Relaxed structures: Mo3CrN4

Films of Mo3CrN4 with (11-20) faces were cut to different thicknesses. Each has the bulk's composition, and bare surfaces. The in-plane lattice was held at the bulk's, and all atoms relaxed.

The (11-20) surface of Mo3CrN4 (P-6m2), 4.2 Å film, relaxed in PBE (doubtful):
24
Lattice="11.1776 0 0 0 4.8803 0 0 0 15.8175" pbc="T T F"
N 1.471 0.846 6.529
N 9.707 0.846 6.529
N 4.222 3.996 6.576
N 6.955 3.996 6.576
Mo 0 2.246 6.672
Mo 2.857 2.451 6.668
Mo 8.321 2.451 6.668
Cr 5.589 2.705 6.85
Mo 2.849 0.016 7.909
Mo 8.328 0.016 7.909
N 4.273 1.56 7.909
N 6.905 1.56 7.909
N 1.445 3.308 7.909
N 9.733 3.308 7.909
Mo 0 4.868 7.909
Cr 5.589 4.857 7.909
Cr 5.589 2.705 8.967
Mo 0 2.246 9.146
Mo 2.857 2.451 9.15
Mo 8.321 2.451 9.15
N 4.222 3.996 9.242
N 6.955 3.996 9.242
N 1.471 0.846 9.288
N 9.707 0.846 9.288

The (11-20) surface of Mo3CrN4 (P-6m2), 5.6 Å film, relaxed in PBE (doubtful):
32
Lattice="11.1776 0 0 0 4.8803 0 0 0 17.2263" pbc="T T F"
N 1.456 0.886 6.533
N 9.722 0.886 6.533
Mo 0 2.347 6.594
N 4.247 3.974 6.626
N 6.93 3.974 6.626
Mo 2.87 2.445 6.741
Mo 8.308 2.445 6.741
Cr 5.589 2.601 6.8
Mo 2.858 0.006 7.845
Mo 8.32 0.006 7.845
Mo 0 0.062 7.829
N 4.352 1.556 7.865
N 6.826 1.556 7.865
N 1.33 3.302 7.856
N 9.848 3.302 7.856
Cr 5.589 4.813 7.888
Cr 5.589 2.373 9.339
N 1.33 0.862 9.37
N 9.848 0.862 9.37
Mo 2.858 2.446 9.381
Mo 8.32 2.446 9.381
Mo 0 2.502 9.398
N 4.352 3.996 9.362
N 6.826 3.996 9.362
Cr 5.589 0.161 10.427
Mo 2.87 0.005 10.486
Mo 8.308 0.005 10.486
N 4.247 1.534 10.6
N 6.93 1.534 10.6
Mo 0 4.788 10.633
N 1.456 3.327 10.693
N 9.722 3.327 10.693

The (11-20) surface of Mo3CrN4 (P-6m2), 7.0 Å film, relaxed in PBE (doubtful):
40
Lattice="11.1776 0 0 0 4.8803 0 0 0 18.6351" pbc="T T F"
N 1.439 0.882 6.49
N 9.739 0.882 6.49
Mo 0 2.333 6.557
N 4.25 3.977 6.63
N 6.927 3.977 6.63
Mo 2.874 2.383 6.661
Mo 8.304 2.383 6.661
Cr 5.589 2.652 6.782
Mo 0 0.019 7.814
Mo 2.864 0.048 7.806
Mo 8.313 0.048 7.806
N 1.37 3.274 7.847
N 9.808 3.274 7.847
N 4.349 1.616 7.923
N 6.829 1.616 7.923
Cr 5.589 4.853 7.943
N 1.357 0.815 9.318
N 9.82 0.815 9.318
Mo 2.873 2.395 9.318
Cr 5.589 2.404 9.318
Mo 8.304 2.395 9.318
Mo 0 2.477 9.318
N 4.317 4.056 9.318
N 6.86 4.056 9.318
N 4.349 1.616 10.712
N 6.829 1.616 10.712
Cr 5.589 4.853 10.692
Mo 0 0.019 10.821
Mo 2.864 0.048 10.829
Mo 8.313 0.048 10.829
N 1.37 3.274 10.788
N 9.808 3.274 10.788
Cr 5.589 2.652 11.853
Mo 2.874 2.383 11.974
Mo 8.304 2.383 11.974
N 4.25 3.977 12.005
N 6.927 3.977 12.005
N 1.439 0.882 12.145
N 9.739 0.882 12.145
Mo 0 2.333 12.078
